Relaxed structures: Mg4HgSTe4

In Mg4HgSTe4, every Mg atom was replaced by Mn or Zn. Each began in the structure of Mg4HgSTe4, and the atoms and the lattice relaxed within its symmetry.

Mg4HgSTe4 (R3m), relaxed in HSE06 (our DFT code):
{"group": "R3m", "cell": {"a": 4.477, "c": 54.808}, "sites": [["Hg", "3a", 0, 0, 0.5966], ["Mg", "3a", 0, 0, 0.0006], ["Mg", "3a", 0, 0, 0.1938], ["Mg", "3a", 0, 0, 0.4031], ["Mg", "3a", 0, 0, 0.8054], ["S", "3a", 0, 0, 0.1493], ["Te", "3a", 0, 0, 0.352], ["Te", "3a", 0, 0, 0.5452], ["Te", "3a", 0, 0, 0.7545], ["Te", "3a", 0, 0, 0.9495]]}

Mg4HgSTe4 (R3m), relaxed in r2SCAN+D4 (our DFT code):
{"group": "R3m", "cell": {"a": 4.461, "c": 54.653}, "sites": [["Hg", "3a", 0, 0, 0.5965], ["Mg", "3a", 0, 0, 0.0007], ["Mg", "3a", 0, 0, 0.1938], ["Mg", "3a", 0, 0, 0.4031], ["Mg", "3a", 0, 0, 0.8054], ["S", "3a", 0, 0, 0.1492], ["Te", "3a", 0, 0, 0.3521], ["Te", "3a", 0, 0, 0.545], ["Te", "3a", 0, 0, 0.7545], ["Te", "3a", 0, 0, 0.9497]]}

Mg4HgSTe4 (R3m), relaxed in MS0 (VASP):
{"group": "R3m", "cell": {"a": 4.475, "c": 54.704}, "sites": [["Hg", "3a", 0, 0, 0.5969], ["Mg", "3a", 0, 0, 0.0001], ["Mg", "3a", 0, 0, 0.1943], ["Mg", "3a", 0, 0, 0.4029], ["Mg", "3a", 0, 0, 0.8056], ["S", "3a", 0, 0, 0.1497], ["Te", "3a", 0, 0, 0.3516], ["Te", "3a", 0, 0, 0.5458], ["Te", "3a", 0, 0, 0.7545], ["Te", "3a", 0, 0, 0.9487]]}

Mg4HgSTe4 (R3m), relaxed in HSE12 (our DFT code):
{"group": "R3m", "cell": {"a": 4.471, "c": 54.738}, "sites": [["Hg", "3a", 0, 0, 0.4033], ["Mg", "3a", 0, 0, 0.1946], ["Mg", "3a", 0, 0, 0.5969], ["Mg", "3a", 0, 0, 0.8061], ["Mg", "3a", 0, 0, 0.9994], ["S", "3a", 0, 0, 0.8507], ["Te", "3a", 0, 0, 0.0505], ["Te", "3a", 0, 0, 0.2455], ["Te", "3a", 0, 0, 0.4548], ["Te", "3a", 0, 0, 0.648]]}

Mn4HgSTe4 (R3m), spin-polarized, not the ground state, relaxed in PBEsol (our DFT code):
{"group": "R3m", "cell": {"a": 4.333, "c": 53.29}, "sites": [["Hg", "3a", 0, 0, 0.5954], ["Mn", "3a", 0, 0, 0.0012], ["Mn", "3a", 0, 0, 0.1921], ["Mn", "3a", 0, 0, 0.4035], ["Mn", "3a", 0, 0, 0.8069], ["S", "3a", 0, 0, 0.1479], ["Te", "3a", 0, 0, 0.3528], ["Te", "3a", 0, 0, 0.5434], ["Te", "3a", 0, 0, 0.7552], ["Te", "3a", 0, 0, 0.9515]]}

Mn4HgSTe4 (R3m), spin-polarized, not the ground state, relaxed in r2SCAN (our DFT code):
{"group": "R3m", "cell": {"a": 4.433, "c": 54.208}, "sites": [["Hg", "3a", 0, 0, 0.5963], ["Mn", "3a", 0, 0, 0.001], ["Mn", "3a", 0, 0, 0.1933], ["Mn", "3a", 0, 0, 0.4031], ["Mn", "3a", 0, 0, 0.8057], ["S", "3a", 0, 0, 0.1487], ["Te", "3a", 0, 0, 0.3523], ["Te", "3a", 0, 0, 0.5444], ["Te", "3a", 0, 0, 0.7546], ["Te", "3a", 0, 0, 0.9506]]}

Mn4HgSTe4 (R3m), spin-polarized, not the ground state, relaxed in HSE12 (our DFT code):
{"group": "R3m", "cell": {"a": 4.46, "c": 54.514}, "sites": [["Hg", "3a", 0, 0, 0.5967], ["Mn", "3a", 0, 0, 0.0006], ["Mn", "3a", 0, 0, 0.1938], ["Mn", "3a", 0, 0, 0.403], ["Mn", "3a", 0, 0, 0.8056], ["S", "3a", 0, 0, 0.149], ["Te", "3a", 0, 0, 0.352], ["Te", "3a", 0, 0, 0.5451], ["Te", "3a", 0, 0, 0.7545], ["Te", "3a", 0, 0, 0.9498]]}

Zn4HgSTe4 (R3m), relaxed in HSE06 (our DFT code):
{"group": "R3m", "cell": {"a": 4.308, "c": 52.901}, "sites": [["Hg", "3a", 0, 0, 0.5962], ["S", "3a", 0, 0, 0.1485], ["Te", "3a", 0, 0, 0.3531], ["Te", "3a", 0, 0, 0.5436], ["Te", "3a", 0, 0, 0.7537], ["Te", "3a", 0, 0, 0.9526], ["Zn", "3a", 0, 0, 0.0026], ["Zn", "3a", 0, 0, 0.1928], ["Zn", "3a", 0, 0, 0.4032], ["Zn", "3a", 0, 0, 0.8038]]}

Zn4HgSTe4 (R3m), relaxed in PBEsol (our DFT code):
{"group": "R3m", "cell": {"a": 4.253, "c": 52.363}, "sites": [["Hg", "3a", 0, 0, 0.4042], ["S", "3a", 0, 0, 0.8518], ["Te", "3a", 0, 0, 0.0469], ["Te", "3a", 0, 0, 0.2462], ["Te", "3a", 0, 0, 0.4568], ["Te", "3a", 0, 0, 0.6466], ["Zn", "3a", 0, 0, 0.1961], ["Zn", "3a", 0, 0, 0.5966], ["Zn", "3a", 0, 0, 0.8076], ["Zn", "3a", 0, 0, 0.9971]]}

Zn4HgSTe4 (R3m), relaxed in r2SCAN (our DFT code):
{"group": "R3m", "cell": {"a": 4.287, "c": 52.764}, "sites": [["Hg", "3a", 0, 0, 0.5958], ["S", "3a", 0, 0, 0.1483], ["Te", "3a", 0, 0, 0.3534], ["Te", "3a", 0, 0, 0.5432], ["Te", "3a", 0, 0, 0.7538], ["Te", "3a", 0, 0, 0.9531], ["Zn", "3a", 0, 0, 0.0029], ["Zn", "3a", 0, 0, 0.1925], ["Zn", "3a", 0, 0, 0.4033], ["Zn", "3a", 0, 0, 0.8037]]}

Zn4HgSTe4 (R3m), relaxed in r2SCAN+D4 (our DFT code):
{"group": "R3m", "cell": {"a": 4.267, "c": 52.573}, "sites": [["Hg", "3a", 0, 0, 0.5957], ["S", "3a", 0, 0, 0.1482], ["Te", "3a", 0, 0, 0.3534], ["Te", "3a", 0, 0, 0.5431], ["Te", "3a", 0, 0, 0.7538], ["Te", "3a", 0, 0, 0.9532], ["Zn", "3a", 0, 0, 0.0029], ["Zn", "3a", 0, 0, 0.1924], ["Zn", "3a", 0, 0, 0.4034], ["Zn", "3a", 0, 0, 0.8038]]}

Zn4HgSTe4 (R3m), relaxed in MS0 (VASP):
{"group": "R3m", "cell": {"a": 4.277, "c": 52.307}, "sites": [["Hg", "3a", 0, 0, 0.4037], ["S", "3a", 0, 0, 0.8513], ["Te", "3a", 0, 0, 0.0477], ["Te", "3a", 0, 0, 0.2466], ["Te", "3a", 0, 0, 0.4561], ["Te", "3a", 0, 0, 0.6472], ["Zn", "3a", 0, 0, 0.1962], ["Zn", "3a", 0, 0, 0.5969], ["Zn", "3a", 0, 0, 0.8065], ["Zn", "3a", 0, 0, 0.9977]]}

Zn4HgSTe4 (R3m), relaxed in HSE12 (our DFT code):
{"group": "R3m", "cell": {"a": 4.301, "c": 52.814}, "sites": [["Hg", "3a", 0, 0, 0.5962], ["S", "3a", 0, 0, 0.1485], ["Te", "3a", 0, 0, 0.3531], ["Te", "3a", 0, 0, 0.5436], ["Te", "3a", 0, 0, 0.7537], ["Te", "3a", 0, 0, 0.9526], ["Zn", "3a", 0, 0, 0.0025], ["Zn", "3a", 0, 0, 0.1929], ["Zn", "3a", 0, 0, 0.4032], ["Zn", "3a", 0, 0, 0.8038]]}

Zn4HgSTe4 (R3m), relaxed in LDA (CP2K):
{"group": "R3m", "cell": {"a": 4.223, "c": 52.016}, "sites": [["Hg", "3a", 0, 0, 0.5957], ["S", "3a", 0, 0, 0.1481], ["Te", "3a", 0, 0, 0.3535], ["Te", "3a", 0, 0, 0.5429], ["Te", "3a", 0, 0, 0.7539], ["Te", "3a", 0, 0, 0.9532], ["Zn", "3a", 0, 0, 0.003], ["Zn", "3a", 0, 0, 0.1923], ["Zn", "3a", 0, 0, 0.4035], ["Zn", "3a", 0, 0, 0.804]]}

Mn4HgSTe4 (R3m), held on the lattice of Mg4HgSTe4, spin-polarized, relaxed in HSE06 (our DFT code):
{"group": "R3m", "cell": {"a": 4.477, "c": 54.808}, "sites": [["Hg", "3a", 0, 0, 0.5966], ["Mn", "3a", 0, 0, 0.0006], ["Mn", "3a", 0, 0, 0.1937], ["Mn", "3a", 0, 0, 0.4029], ["Mn", "3a", 0, 0, 0.8055], ["S", "3a", 0, 0, 0.1491], ["Te", "3a", 0, 0, 0.352], ["Te", "3a", 0, 0, 0.545], ["Te", "3a", 0, 0, 0.7544], ["Te", "3a", 0, 0, 0.95]]}

Mn4HgSTe4 (R3m), held on the lattice of Mg4HgSTe4, spin-polarized, relaxed in PBEsol (our DFT code):
{"group": "R3m", "cell": {"a": 4.458, "c": 54.511}, "sites": [["Hg", "3a", 0, 0, 0.5963], ["Mn", "3a", 0, 0, 0.0011], ["Mn", "3a", 0, 0, 0.1929], ["Mn", "3a", 0, 0, 0.4031], ["Mn", "3a", 0, 0, 0.8058], ["S", "3a", 0, 0, 0.1489], ["Te", "3a", 0, 0, 0.3522], ["Te", "3a", 0, 0, 0.5441], ["Te", "3a", 0, 0, 0.7545], ["Te", "3a", 0, 0, 0.951]]}

Mn4HgSTe4 (R3m), held on the lattice of Mg4HgSTe4, spin-polarized, relaxed in r2SCAN (our DFT code):
{"group": "R3m", "cell": {"a": 4.479, "c": 54.839}, "sites": [["Hg", "3a", 0, 0, 0.5964], ["Mn", "3a", 0, 0, 0.0009], ["Mn", "3a", 0, 0, 0.1934], ["Mn", "3a", 0, 0, 0.403], ["Mn", "3a", 0, 0, 0.8055], ["S", "3a", 0, 0, 0.149], ["Te", "3a", 0, 0, 0.3522], ["Te", "3a", 0, 0, 0.5445], ["Te", "3a", 0, 0, 0.7545], ["Te", "3a", 0, 0, 0.9505]]}

Mn4HgSTe4 (R3m), held on the lattice of Mg4HgSTe4, spin-polarized, relaxed in HSE12 (our DFT code):
{"group": "R3m", "cell": {"a": 4.471, "c": 54.738}, "sites": [["Hg", "3a", 0, 0, 0.4033], ["Mn", "3a", 0, 0, 0.1945], ["Mn", "3a", 0, 0, 0.5971], ["Mn", "3a", 0, 0, 0.8061], ["Mn", "3a", 0, 0, 0.9995], ["S", "3a", 0, 0, 0.8508], ["Te", "3a", 0, 0, 0.0502], ["Te", "3a", 0, 0, 0.2456], ["Te", "3a", 0, 0, 0.4549], ["Te", "3a", 0, 0, 0.648]]}
